Orthorhombic Pd4NiCuSn2 from first principles

The starting structure is that of Pd2CuSn (P4/mmm), with half of the Cu replaced by Ni in one ordered arrangement.

Method
Our DFT code relaxed the cell in r2SCAN, with our DFT code's soft PAW datasets, plane waves to 500 eV, Gaussian smearing of 0.1 eV. A copy was also relaxed with PBEsol (our DFT code), the machine-learned potential SevenNet-l3i5 and the hybrid HSE06 (our DFT code).

Computing times, on virtual CPUs of a shared AMD EPYC server
Method | k-points | One run
r2SCAN (our DFT code) | 10×10×5 | 66 s on 2 CPUs
r2SCAN (VASP) | 10×10×5 | not given
PBEsol (our DFT code) | 10×10×5 | 43 s on 2 CPUs
MVS (VASP) | 10×10×5 | not given
r2SCAN (our DFT code, second run) | 10×10×5 | 48 s on 1 CPU
HSE06 (our DFT code) | 10×10×5 | 71 s on 12 CPUs
SevenNet-l3i5 | n/a | under 1 s on 1 CPU
PBEsol+DMFT (w2dynamics) | 10×8×4 | not given
One run is the wall time to compute the 8-atom cell from scratch, at fixed geometry with those k-points, plus any analysis of its bands, orbitals and charges, which differs between methods. DMFT's k-points and times are for primitive cells, which can have fewer atoms, and one run covers its bands and all the iterations of its loop.

The properties listed below are for a state with no moment on Ni. HSE06 tends to make a metal's bands too wide and its moments too large, so a GGA is often nearer to measurement. The density of states is a broadened average over interpolated bands, and can be 20% or more from the value at the Fermi level itself. The k-mesh alone can make changes of about 3% in the density of states, so its trend here is hardly resolved.

Properties
Property | Method and value
Formation energy (eV/atom) | r2SCAN gives −0.342, PBEsol gives −0.395, SevenNet-l3i5 gives −0.368, HSE06 gives −0.489
Bulk modulus (GPa) | PBEsol gives 173, SevenNet-l3i5 gives 134, HSE06 gives 155
Density of states within 0.4 eV of E_F (states/eV per atom) | r2SCAN gives 0.39, PBEsol gives 0.40, HSE06 gives 0.30
Shear modulus (GPa) | PBEsol gives 60, SevenNet-l3i5 gives 40, HSE06 gives 52

Stability
At 0 K, PBEsol finds no imaginary vibration at the zone centre.

Structure
The crystal is orthorhombic (Pmmm). Its primitive cell in JSON:
{"lattice_angstrom": [[3.894, 0.0, 0.0], [0.0, 4.0287, 0.0], [0.0, 0.0, 7.7043]], "species": ["Ni", "Cu", "Pd", "Pd", "Pd", "Pd", "Sn", "Sn"], "fractional": [[0.5, 0.0, 0.5], [0.0, 0.5, 0.5], [0.5, 0.5, 0.27], [0.5, 0.5, 0.73], [0.0, 0.5, 0.0], [0.5, 0.0, 0.0], [0.0, 0.0, 0.2567], [0.0, 0.0, 0.7433]]}